Tetragonal CaIrAl6 from first principles

CaIrAl6 was built from CaPtGa6 (P4/mmm) by replacing Pt by Ir, then replacing Ga by Al.

How was it computed?
We optimised the atoms and lattice with plane-wave r2SCAN in VASP, keeping the symmetry. We then ran the hybrid HSE06 (VASP) on the result. For comparison we relaxed it with PBEsol (GPAW) and the machine-learned potential SevenNet-0.

Computing times, on virtual CPUs of a shared AMD EPYC server
Method | k-points | One run
r2SCAN (VASP) | 10×10×5 | not given
r2SCAN (GPAW) | 10×10×5 | 2.6 min on 6 CPUs
PBEsol (GPAW) | 10×10×5 | 2.4 min on 2 CPUs
SCAN+rVV10 (VASP) | 10×10×5 | not given
HSE06 (VASP) | 8×8×4 | not given
SevenNet-0 | n/a | under 1 s on 1 CPU
One run is the wall time to compute the 8-atom cell from scratch, at fixed geometry with those k-points, plus any analysis of its bands, orbitals and charges, which differs between methods. HSE06 (VASP) takes its exact exchange from every second k-point along each axis.

HSE06 tends to make a metal's bands too wide and its moments too large, so a GGA is often nearer to measurement. The density of states is a broadened average over interpolated bands, and can be 20% or more from the value at the Fermi level itself.

Where are the atoms?
data_CaIrAl6
_symmetry_space_group_name_H-M 'P4/mmm'
_symmetry_Int_Tables_number 123
_cell_length_a 4.216
_cell_length_b 4.216
_cell_length_c 8.656
_cell_angle_alpha 90
_cell_angle_beta 90
_cell_angle_gamma 90
loop_
_atom_site_label
_atom_site_fract_x
_atom_site_fract_y
_atom_site_fract_z
Ca1 0 0 0
Al1 0.5 0.5 0.146
Al2 0 0.5 0.3396
Ir1 0 0 0.5

What does the calculation predict?
Property | r2SCAN | HSE06 | PBEsol | SevenNet-0
Formation energy (eV/atom) | −0.475 | n/a | −0.389 | −0.445
Volume per atom (Å³) | 19.23 | n/a | 19.15 | 19.54
Bulk modulus (GPa) | n/a | n/a | n/a | 84
Density of states within 0.4 eV of E_F (states/eV per atom) | 0.35 | 0.30 | 0.37 | n/a

It has no band gap in r2SCAN, and the states at the Fermi level are mainly Al p and Ir d. It has none in HSE06 either.

What is known of its stability?
At 0 K, SevenNet-0 finds it unstable, with imaginary vibration in a supercell of 32 atoms (down to 43i cm⁻¹).